Crystal record: CoPt2CuAl8 (Cmmm)

CoPt2CuAl8 was derived from TiRh2CuAl8 (C222; itself made from Al2Cu by substitution) by replacing Ti by Co, then replacing Rh by Pt.

Method
PBE: plane-wave DFT (VASP), gave the structure
PET-OMat-S: machine-learned potential, relaxed for itself

Computing times, on virtual CPUs of a shared server
Method | k-points | One run
PBE (VASP) | 7×7×4 | 3.3 min on 2 CPUs
SCAN (VASP) | 7×7×4 | 7.8 min on 6 CPUs
PET-OMat-S | n/a | under 1 s on 1 CPU
One run is the wall time to compute the 12-atom cell from scratch, at fixed geometry with those k-points, plus any analysis of its bands, orbitals and charges, which differs between methods.

A machine-learned potential finds that this structure, once disturbed, distorts and gains at least 59 meV per atom. The density of states is a broadened average over interpolated bands, and can be 20% or more from the value at the Fermi level itself. The properties listed below are for a state with no moment on Co.

Structure
{"space_group": "Cmmm (No. 65)", "abc_angstrom": [5.599, 8.48, 8.481], "angles": [90, 90, 90], "sites": [["Al", "8o", 0.2379, 0, 0.2532], ["Al", "4f", 0.25, 0.25, 0.5], ["Al", "4e", 0.25, 0.25, 0], ["Co", "2d", 0, 0, 0.5], ["Cu", "2a", 0, 0, 0], ["Pt", "2b", 0, 0.5, 0], ["Pt", "2c", 0, 0.5, 0.5]]}

Properties
Method | Formation energy (eV/atom) | Volume per atom (Å³) | Density of states within 0.4 eV of E_F (states/eV per atom)
PBE | −0.422 | 16.78 | 0.45
PET-OMat-S | −0.423 | 16.74 | n/a

It has no band gap in PBE.

Stability
At 0 K, PET-OMat-S finds it unstable, with imaginary vibration at the zone centre (down to 141i cm⁻¹).